Relaxed structures: VSe

In VSe, one V atom in 16 was replaced by Fe, Cu or Sn. All runs used one cell of 32 atoms, in which the atoms and the lattice relaxed.

VSe (Cmcm), spin-polarized, relaxed in HSE06:
{"group": "Cmcm", "cell": {"a": 3.843, "b": 6.417, "c": 6.075}, "sites": [["Se", "4c", 0, 0.3385, 0.75], ["V", "4a", 0, 0, 0]]}

VSe (Cmcm), spin-polarized, relaxed in HISS:
{"group": "Cmcm", "cell": {"a": 3.842, "b": 6.486, "c": 6.153}, "sites": [["Se", "4c", 0, 0.3368, 0.75], ["V", "4a", 0, 0, 0]]}

Fe substituting for V in VSe (Cmcm), 1 in 16, spin-polarized, relaxed in r2SCAN:
{"group": "C2/m", "cell": {"a": 12.049, "b": 15.322, "c": 8.775, "beta": 133.28}, "sites": [["Fe", "2a", 0, 0, 0], ["Se", "4i", 0.0439, 0.5, 0.3383], ["Se", "4i", 0.0448, 0, 0.3379], ["Se", "8j", 0.0446, 0.2496, 0.339], ["Se", "8j", 0.2054, 0.3752, 0.1602], ["Se", "8j", 0.2064, 0.1245, 0.1626], ["V", "2b", 0, 0.5, 0], ["V", "4e", 0.25, 0.25, 0], ["V", "4g", 0, 0.2491, 0], ["V", "4h", 0, 0.1244, 0.5], ["V", "4h", 0, 0.3742, 0.5], ["V", "4i", 0.2484, 0, 0.0011], ["V", "8j", 0.2493, 0.3749, 0.4987]]}

Fe substituting for V in VSe (Cmcm), 1 in 16, spin-polarized, relaxed in PBEsol:
{"group": "C2/m", "cell": {"a": 11.848, "b": 15.04, "c": 8.41, "beta": 134.68}, "sites": [["Fe", "2a", 0, 0, 0], ["Se", "4i", 0.0482, 0, 0.3438], ["Se", "4i", 0.0483, 0.5, 0.3467], ["Se", "8j", 0.0485, 0.2494, 0.3474], ["Se", "8j", 0.201, 0.3752, 0.1507], ["Se", "8j", 0.2023, 0.1241, 0.156], ["V", "2b", 0, 0.5, 0], ["V", "4e", 0.25, 0.25, 0], ["V", "4g", 0, 0.2492, 0], ["V", "4h", 0, 0.1239, 0.5], ["V", "4h", 0, 0.3741, 0.5], ["V", "4i", 0.2484, 0, 0.002], ["V", "8j", 0.2477, 0.3745, 0.4955]]}

Fe substituting for V in VSe (Cmcm), 1 in 16, spin-polarized, relaxed in HSE06:
{"group": "C2/m", "cell": {"a": 12.149, "b": 15.347, "c": 8.84, "beta": 133.33}, "sites": [["Fe", "2a", 0, 0, 0], ["Se", "4i", 0.0439, 0.5, 0.338], ["Se", "4i", 0.044, 0, 0.3369], ["Se", "8j", 0.0442, 0.2497, 0.3382], ["Se", "8j", 0.2057, 0.375, 0.1613], ["Se", "8j", 0.2069, 0.1247, 0.163], ["V", "2b", 0, 0.5, 0], ["V", "4e", 0.25, 0.25, 0], ["V", "4g", 0, 0.2492, 0], ["V", "4h", 0, 0.1247, 0.5], ["V", "4h", 0, 0.3744, 0.5], ["V", "4i", 0.2499, 0.5, 0.9992], ["V", "8j", 0.2494, 0.3749, 0.499]]}

Fe substituting for V in VSe (Cmcm), 1 in 16, spin-polarized, relaxed in HISS:
{"group": "C2/m", "cell": {"a": 12.307, "b": 15.351, "c": 8.937, "beta": 133.43}, "sites": [["Fe", "2a", 0, 0, 0], ["Se", "4i", 0.043, 0, 0.3348], ["Se", "4i", 0.0435, 0.5, 0.3368], ["Se", "8j", 0.0434, 0.2498, 0.3367], ["Se", "8j", 0.2065, 0.3749, 0.1631], ["Se", "8j", 0.2072, 0.1246, 0.1639], ["V", "2b", 0, 0.5, 0], ["V", "4e", 0.25, 0.25, 0], ["V", "4g", 0, 0.2492, 0], ["V", "4h", 0, 0.1248, 0.5], ["V", "4h", 0, 0.3746, 0.5], ["V", "4i", 0.2494, 0.5, 0.9992], ["V", "8j", 0.2496, 0.3749, 0.4995]]}

Cu substituting for V in VSe (Cmcm), 1 in 16, spin-polarized, relaxed in r2SCAN:
{"group": "C2/m", "cell": {"a": 12.006, "b": 15.324, "c": 8.743, "beta": 133.18}, "sites": [["Cu", "2a", 0, 0, 0], ["Se", "4i", 0.0426, 0.5, 0.338], ["Se", "4i", 0.0462, 0, 0.3379], ["Se", "8j", 0.0444, 0.2489, 0.339], ["Se", "8j", 0.2055, 0.3754, 0.1601], ["Se", "8j", 0.2068, 0.1254, 0.1629], ["V", "2b", 0, 0.5, 0], ["V", "4e", 0.25, 0.25, 0], ["V", "4g", 0, 0.2491, 0], ["V", "4h", 0, 0.1227, 0.5], ["V", "4h", 0, 0.3733, 0.5], ["V", "4i", 0.2463, 0, 0.0006], ["V", "8j", 0.2486, 0.3748, 0.4987]]}

Cu substituting for V in VSe (Cmcm), 1 in 16, spin-polarized, relaxed in PBEsol:
{"group": "C2/m", "cell": {"a": 11.717, "b": 15.118, "c": 8.389, "beta": 134.1}, "sites": [["Cu", "2a", 0, 0, 0], ["Se", "4i", 0.0379, 0.5, 0.338], ["Se", "4i", 0.0597, 0, 0.3524], ["Se", "8j", 0.0479, 0.2465, 0.3468], ["Se", "8j", 0.2021, 0.1272, 0.1616], ["Se", "8j", 0.2024, 0.377, 0.1466], ["V", "2b", 0, 0.5, 0], ["V", "4e", 0.25, 0.25, 0], ["V", "4g", 0, 0.2532, 0], ["V", "4h", 0, 0.1198, 0.5], ["V", "4h", 0, 0.3714, 0.5], ["V", "4i", 0.2368, 0, 0.9929], ["V", "8j", 0.2361, 0.3741, 0.4771]]}

Sn substituting for V in VSe (Cmcm), 1 in 16, spin-polarized, relaxed in r2SCAN:
{"group": "C2/m", "cell": {"a": 12.258, "b": 15.454, "c": 8.903, "beta": 133.5}, "sites": [["Se", "4i", 0.1891, 0.5, 0.6448], ["Se", "4i", 0.2051, 0, 0.6605], ["Se", "8j", 0.0442, 0.3744, 0.8396], ["Se", "8j", 0.0476, 0.1306, 0.8295], ["Se", "8j", 0.2078, 0.2509, 0.6624], ["Sn", "2a", 0, 0, 0], ["V", "2b", 0, 0.5, 0], ["V", "4e", 0.25, 0.25, 0], ["V", "4g", 0, 0.2497, 0], ["V", "4h", 0, 0.1277, 0.5], ["V", "4h", 0, 0.3731, 0.5], ["V", "4i", 0.245, 0.5, 0.9992], ["V", "8j", 0.2478, 0.3744, 0.4951]]}

Sn substituting for V in VSe (Cmcm), 1 in 16, spin-polarized, relaxed in PBEsol:
{"group": "C2/m", "cell": {"a": 12.001, "b": 15.254, "c": 8.534, "beta": 134.6}, "sites": [["Se", "4i", 0.1825, 0.5, 0.6335], ["Se", "4i", 0.2006, 0, 0.6529], ["Se", "8j", 0.0489, 0.1318, 0.8347], ["Se", "8j", 0.0508, 0.3746, 0.8501], ["Se", "8j", 0.2039, 0.2509, 0.6547], ["Sn", "2a", 0, 0, 0], ["V", "2b", 0, 0.5, 0], ["V", "4e", 0.25, 0.25, 0], ["V", "4g", 0, 0.2512, 0], ["V", "4h", 0, 0.128, 0.5], ["V", "4h", 0, 0.3724, 0.5], ["V", "4i", 0.2457, 0.5, 0.9996], ["V", "8j", 0.2436, 0.3743, 0.4875]]}

Sn substituting for V in VSe (Cmcm), 1 in 16, spin-polarized, relaxed in HSE06:
{"group": "C2/m", "cell": {"a": 12.349, "b": 15.455, "c": 8.964, "beta": 133.54}, "sites": [["Se", "4i", 0.0439, 0, 0.3542], ["Se", "4i", 0.0443, 0.5, 0.3386], ["Se", "8j", 0.0451, 0.2492, 0.3368], ["Se", "8j", 0.2051, 0.3744, 0.1616], ["Se", "8j", 0.2185, 0.1303, 0.1709], ["Sn", "2a", 0, 0, 0], ["V", "2b", 0, 0.5, 0], ["V", "4e", 0.25, 0.25, 0], ["V", "4g", 0, 0.2496, 0], ["V", "4h", 0, 0.127, 0.5], ["V", "4h", 0, 0.3725, 0.5], ["V", "4i", 0.2461, 0.5, 0.001], ["V", "8j", 0.2479, 0.3746, 0.4963]]}

Sn substituting for V in VSe (Cmcm), 1 in 16, spin-polarized, relaxed in HISS:
{"group": "C2/m", "cell": {"a": 12.492, "b": 15.452, "c": 9.056, "beta": 133.6}, "sites": [["Se", "4i", 0.0435, 0.5, 0.337], ["Se", "4i", 0.0435, 0, 0.3518], ["Se", "8j", 0.0444, 0.2491, 0.3354], ["Se", "8j", 0.2059, 0.3746, 0.1628], ["Se", "8j", 0.2185, 0.1302, 0.172], ["Sn", "2a", 0, 0, 0], ["V", "2b", 0, 0.5, 0], ["V", "4e", 0.25, 0.25, 0], ["V", "4g", 0, 0.25, 0], ["V", "4h", 0, 0.1268, 0.5], ["V", "4h", 0, 0.3726, 0.5], ["V", "4i", 0.2466, 0.5, 0.0005], ["V", "8j", 0.248, 0.3746, 0.4962]]}
